Relaxed structures: WS3

In WS3, a fraction x of the W atoms was replaced by Mo. Every composition used one cell of 16 atoms with 4 of these sites, and the atoms and the lattice relaxed.

WS3 (P4/ncc), relaxed in HSE06+D3 (VASP):
{"group": "P4/ncc", "origin": 2, "cell": {"a": 5.748, "c": 11.729}, "sites": [["S", "4c", 0.25, 0.25, 0.0165], ["S", "8f", 0.1151, 0.6151, 0.75], ["W", "4c", 0.25, 0.25, 0.1949]]}

WS3 (P4/ncc), relaxed in rVV10 (our DFT code):
{"group": "P4/ncc", "origin": 2, "cell": {"a": 5.909, "c": 11.422}, "sites": [["S", "4c", 0.25, 0.25, 0.008], ["S", "8f", 0.1086, 0.6086, 0.75], ["W", "4c", 0.25, 0.25, 0.195]]}

WS3 (P4/ncc), relaxed in rev-vdW-DF2 (CP2K):
{"group": "P4/ncc", "origin": 2, "cell": {"a": 5.862, "c": 11.356}, "sites": [["S", "4c", 0.25, 0.25, 0.0085], ["S", "8f", 0.109, 0.609, 0.75], ["W", "4c", 0.25, 0.25, 0.1957]]}

MoW3S12 (P4), unstable to distortion according to a learned potential, relaxed in HSE06+D3 (VASP):
{"group": "P4", "cell": {"a": 5.741, "c": 11.703}, "sites": [["Mo", "1b", 0.5, 0.5, 0.6927], ["S", "1a", 0, 0, 0.4851], ["S", "1a", 0, 0, 0.9839], ["S", "1b", 0.5, 0.5, 0.0165], ["S", "1b", 0.5, 0.5, 0.5157], ["S", "4d", 0.1328, 0.366, 0.7491], ["S", "4d", 0.1349, 0.6349, 0.2508], ["W", "1a", 0, 0, 0.3063], ["W", "1a", 0, 0, 0.8051], ["W", "1b", 0.5, 0.5, 0.1952]]}

MoW3S12 (P4), unstable to distortion according to a learned potential, relaxed in rVV10 (our DFT code):
{"group": "P4", "cell": {"a": 5.899, "c": 11.408}, "sites": [["Mo", "1b", 0.5, 0.5, 0.6938], ["S", "1a", 0, 0, 0.4928], ["S", "1a", 0, 0, 0.9928], ["S", "1b", 0.5, 0.5, 0.0074], ["S", "1b", 0.5, 0.5, 0.5079], ["S", "4d", 0.1382, 0.3603, 0.7496], ["S", "4d", 0.1413, 0.6411, 0.2503], ["W", "1a", 0, 0, 0.3055], ["W", "1a", 0, 0, 0.8055], ["W", "1b", 0.5, 0.5, 0.1947]]}

MoWS6 (P4cc), unstable to distortion according to a learned potential, relaxed in HSE06+D3 (VASP):
{"group": "P4cc", "cell": {"a": 5.734, "c": 11.692}, "sites": [["Mo", "2b", 0.5, 0.5, 0.193], ["S", "2a", 0, 0, 0.4853], ["S", "2b", 0.5, 0.5, 0.0159], ["S", "8d", 0.1329, 0.366, 0.7499], ["W", "2a", 0, 0, 0.3062]]}

MoWS6 (P4cc), unstable to distortion according to a learned potential, relaxed in rVV10 (our DFT code):
{"group": "P4cc", "cell": {"a": 5.888, "c": 11.397}, "sites": [["Mo", "2b", 0.5, 0.5, 0.1934], ["S", "2a", 0, 0, 0.4935], ["S", "2b", 0.5, 0.5, 0.0074], ["S", "8d", 0.1382, 0.3605, 0.7499], ["W", "2a", 0, 0, 0.306]]}

MoWS6 (P4cc), unstable to distortion according to a learned potential, relaxed in rev-vdW-DF2 (CP2K):
{"group": "P4cc", "cell": {"a": 5.853, "c": 11.311}, "sites": [["Mo", "2b", 0.5, 0.5, 0.1941], ["S", "2a", 0, 0, 0.4934], ["S", "2b", 0.5, 0.5, 0.0068], ["S", "8d", 0.1377, 0.3604, 0.7501], ["W", "2a", 0, 0, 0.3054]]}

Mo3WS12 (P4), unstable to distortion according to a learned potential, relaxed in HSE06+D3 (VASP):
{"group": "P4", "cell": {"a": 5.729, "c": 11.656}, "sites": [["Mo", "1a", 0, 0, 0.3082], ["Mo", "1a", 0, 0, 0.807], ["Mo", "1b", 0.5, 0.5, 0.6915], ["S", "1a", 0, 0, 0.4859], ["S", "1a", 0, 0, 0.9848], ["S", "1b", 0.5, 0.5, 0.0145], ["S", "1b", 0.5, 0.5, 0.5136], ["S", "4d", 0.132, 0.3679, 0.7492], ["S", "4d", 0.134, 0.6328, 0.2509], ["W", "1b", 0.5, 0.5, 0.1941]]}

Mo3WS12 (P4), unstable to distortion according to a learned potential, relaxed in rVV10 (our DFT code):
{"group": "P4", "cell": {"a": 5.88, "c": 11.377}, "sites": [["Mo", "1a", 0, 0, 0.3072], ["Mo", "1a", 0, 0, 0.807], ["Mo", "1b", 0.5, 0.5, 0.6927], ["S", "1a", 0, 0, 0.4936], ["S", "1a", 0, 0, 0.9934], ["S", "1b", 0.5, 0.5, 0.006], ["S", "1b", 0.5, 0.5, 0.5062], ["S", "4d", 0.1366, 0.3633, 0.7496], ["S", "4d", 0.1394, 0.638, 0.2505], ["W", "1b", 0.5, 0.5, 0.1938]]}

MoS3 (P4/ncc), unstable to distortion according to a learned potential, relaxed in HSE06+D3 (VASP):
{"group": "P4/ncc", "origin": 2, "cell": {"a": 5.722, "c": 11.646}, "sites": [["Mo", "4c", 0.25, 0.25, 0.1918], ["S", "4c", 0.25, 0.25, 0.0139], ["S", "8f", 0.1178, 0.6178, 0.75]]}

MoS3 (P4/ncc), unstable to distortion according to a learned potential, relaxed in rVV10 (our DFT code):
{"group": "P4/ncc", "origin": 2, "cell": {"a": 5.872, "c": 11.359}, "sites": [["Mo", "4c", 0.25, 0.25, 0.1924], ["S", "4c", 0.25, 0.25, 0.0057], ["S", "8f", 0.1134, 0.6134, 0.75]]}

MoS3 (P4/ncc), unstable to distortion according to a learned potential, relaxed in rev-vdW-DF2 (CP2K):
{"group": "P4/ncc", "origin": 2, "cell": {"a": 5.847, "c": 11.262}, "sites": [["Mo", "4c", 0.25, 0.25, 0.1931], ["S", "4c", 0.25, 0.25, 0.005], ["S", "8f", 0.1133, 0.6133, 0.75]]}
